Crystal record: BaNbCuAs2 (I-4m2)

This crystal was derived from BaNbNiAs2 (I-4m2) by replacing Ni by Cu.

Structure relaxed by r2SCAN in our DFT code. Relaxed separately: PBEsol (our DFT code).

Computing times, on virtual CPUs of a shared AMD EPYC server
Method | k-points | One run
r2SCAN (our DFT code) | 10×10×10 | 1.7 min on 1 CPU
PBEsol (our DFT code) | 10×10×10 | 54 s on 1 CPU
r2SCAN-L (VASP) | 10×10×10 | not given
rSCAN (VASP) | 10×10×10 | not given
HSE06 (our DFT code) | 8×8×8 | 65 s on 8 CPUs
One run is the wall time to compute the 5-atom cell from scratch, at fixed geometry with those k-points, plus any analysis of its bands, orbitals and charges, which differs between methods.

The plasma energy is the unscreened one, from the bands' slopes on the Fermi surface, which was sampled on a fine grid of its own, and not on the k-mesh. It is not the plasmon's energy, which is shifted by transitions between bands. Among metals that have been measured, Drude fits to optical data mostly come within 10% of such values for simple and noble metals. They are up to about 40% lower for transition metals and their compounds, and lower still for strongly correlated ones. The mean over directions is a root mean square, and can be far from the value in any one direction: here the values in the basal plane and along c differ by a factor of up to 2.0. The resistivity is only the part that phonons cause in a perfect, ordered crystal, by the Boltzmann equation with harmonic phonons and no thermal expansion. In tests, half of 74 compounds measured 1.1 to 2 times r2SCAN's value, or 1.2 to 2.1 times PBEsol's, in part from their defects. A quarter measured more, carbides often several times as much, and a few about a third less than was computed. With a mean free path under about 3 nm a real metal's resistivity begins to saturate. That is left out, and may be why PBEsol puts titanium's and vanadium's about 25% high. Vanadium's is 60% high in r2SCAN, which makes its coupling too strong. The mean over directions is the inverse of the mean conductivity, and is near a polycrystal's value.

The crystal is tetragonal (I-4m2). Its primitive cell in JSON:
{"lattice_angstrom": [[0.0, -4.0605, 0.0], [-4.0605, 0.0, 0.0], [2.0303, -2.0303, -6.9125]], "species": ["Cu", "As", "As", "Nb", "Ba"], "fractional": [[0.75, 0.75, 0.5], [0.36, 0.64, 0.2799], [0.64, 0.36, 0.7201], [0.25, 0.25, 0.5], [0.0, 0.0, 0.0]]}

Formation energy (eV/atom): r2SCAN gives −0.750, PBEsol gives −0.631
Volume per atom (Å³): r2SCAN gives 22.79, PBEsol gives 21.87
Resistivity from phonons at 300 K (mean over directions), in μΩ cm: r2SCAN gives 97, PBEsol gives 112
Drude plasma energy (mean over directions), in eV: r2SCAN gives 2.80, PBEsol gives 2.79

It has no band gap in r2SCAN. It has none in HSE06 either.

At 0 K, r2SCAN finds no imaginary vibration in a supercell of 320 atoms.